Relaxed structures: KHg2

The outermost plane of Hg on both faces of a (110) film of KHg2 was replaced by Zn, Ag or Au. The film has 12 atoms in its cell. They relaxed, at the in-plane lattice that an earlier step gave it.

A (110) film of KHg2, about 9 Å thick, relaxed in PBEsol (VASP):
12
Lattice="6.497 0.0043 0 -0.5035 6.4775 0 0 0 21.1086" pbc="T T F"
Hg 4.499 6.148 6.633
K 2.923 2.753 7.216
Hg -0.175 4.274 8.122
Hg 2.29 5.955 8.686
K 6.062 1.091 9.559
Hg 4.149 4.081 10.234
Hg 2.813 1.505 10.875
K 0.901 4.494 11.549
Hg 4.169 6.108 12.423
Hg 0.641 1.307 12.986
K 4.04 2.833 13.893
Hg 1.961 5.915 14.475

A (110) film of KHg2, about 9 Å thick, with Zn for the outermost Hg, relaxed in PBEsol (VASP):
12
Lattice="6.497 0.0043 0 -0.5035 6.4775 0 0 0 20.8369" pbc="T T F"
Zn 4.335 5.97 6.86
K 2.863 2.715 7.093
Hg -0.263 4.361 7.961
Hg 2.208 5.973 8.518
K 6.085 1.159 9.464
Hg 4.092 4.109 10.11
Hg 2.871 1.476 10.726
K 0.878 4.427 11.373
Hg 4.251 6.09 12.319
Hg 0.729 1.221 12.876
K 4.1 2.87 13.744
Zn 2.124 6.092 13.977

A (110) film of KHg2, about 9 Å thick, with Ag for the outermost Hg, relaxed in PBEsol (VASP):
12
Lattice="6.497 0.0043 0 -0.5035 6.4775 0 0 0 20.8369" pbc="T T F"
Ag 4.291 5.803 6.894
K 2.967 2.633 6.965
Hg -0.117 4.224 7.889
Hg 2.134 5.971 8.608
K 6.064 1.076 9.375
Hg 4.129 4.076 10.024
Hg 2.834 1.509 10.813
K 0.899 4.51 11.462
Hg 4.325 6.092 12.229
Hg 0.582 1.358 12.948
K 3.996 2.952 13.872
Ag 2.168 6.26 13.943

A (110) film of KHg2, about 9 Å thick, with Au for the outermost Hg, relaxed in PBEsol (VASP):
12
Lattice="6.497 0.0043 0 -0.5035 6.4775 0 0 0 20.8369" pbc="T T F"
K 3.092 2.71 6.902
Au 4.256 5.951 6.881
Hg -0.181 4.231 7.802
Hg 2.119 5.923 8.634
K 6.067 1.064 9.328
Hg 4.154 4.046 10.075
Hg 2.809 1.539 10.762
K 0.896 4.521 11.509
Hg 4.34 6.14 12.203
Hg 0.646 1.351 13.035
K 3.87 2.875 13.935
Au 2.204 6.112 13.956
